Crystal record: TiNbRh2Cu (Ama2)

TiNbRh2Cu was derived from Ti2Co2Cu (P4/mbm) by replacing 50% of the Ti by Nb in an ordered pattern, then rearranging the Nb and Ti atoms into a pattern of space group Ama2, then replacing Co by Rh.

We optimised the atoms and lattice with plane-wave r2SCAN in our DFT code, keeping the symmetry. For comparison we relaxed it with the hybrid HSE06 (our DFT code) and PBEsol (our DFT code).

Computing times, on virtual CPUs of a shared AMD EPYC server
Method | k-points | One run
r2SCAN (our DFT code) | 6×5×5 | 2.7 min on 2 CPUs
PBEsol (our DFT code) | 6×5×5 | 3.2 min on 1 CPU
r2SCAN+rVV10 (our DFT code) | 6×5×5 | 2.5 min on 2 CPUs
HISS (our DFT code) | 6×5×5 | 1.8 min on 16 CPUs
HSE06 (our DFT code) | 6×5×5 | 1.7 min on 16 CPUs
One run is the wall time to compute the 20-atom cell from scratch, at fixed geometry with those k-points, plus any analysis of its bands, orbitals and charges, which differs between methods.

HSE06 tends to make a metal's bands too wide and its moments too large, so a GGA is often nearer to measurement. The density of states is a broadened average over interpolated bands, and can be 20% or more from the value at the Fermi level itself.

The crystal is orthorhombic (Ama2). Its primitive cell in fractional coordinates:
a, b, c = 5.961, 7.226, 7.226 Å; α, β, γ = 90°, 90°, 90°
Nb 0 0.175 0.6543
Nb 0.5 0.1497 0.6796
Nb 0 0.3364 0.1803
Nb 0.5 0.6757 0.841
Ti 0 0.8383 0.3298
Ti 0.5 0.8252 0.3429
Ti 0.5 0.3355 0.1639
Ti 0 0.6593 0.8401
Rh 0.25 0.3642 0.8688
Rh 0.75 0.3642 0.8688
Rh 0.25 0.6384 0.143
Rh 0.75 0.6384 0.143
Rh 0.2616 0.1312 0.3618
Rh 0.7384 0.1312 0.3618
Rh 0.2384 0.8572 0.6358
Rh 0.7616 0.8572 0.6358
Cu 0.268 0.9986 0.001
Cu 0.732 0.9986 0.001
Cu 0.232 0.4964 0.5032
Cu 0.768 0.4964 0.5032

Method | Formation energy (eV/atom) | Volume per atom (Å³) | Density of states within 0.4 eV of E_F (states/eV per atom)
r2SCAN | −0.347 | 15.56 | 0.71
HSE06 | −0.462 | 15.51 | 0.52
PBEsol | −0.292 | 15.25 | 0.77

It has no band gap in r2SCAN, and the states at the Fermi level are mainly Nb d, Ti d and Rh d. It has none in HISS or HSE06 either. GAM in the program VASP disagrees on the formation energy, giving −0.117 eV/atom.

At 0 K, the machine-learned potential MACE-MPA-0 finds it unstable, with imaginary vibration at the zone centre (down to 40i cm⁻¹).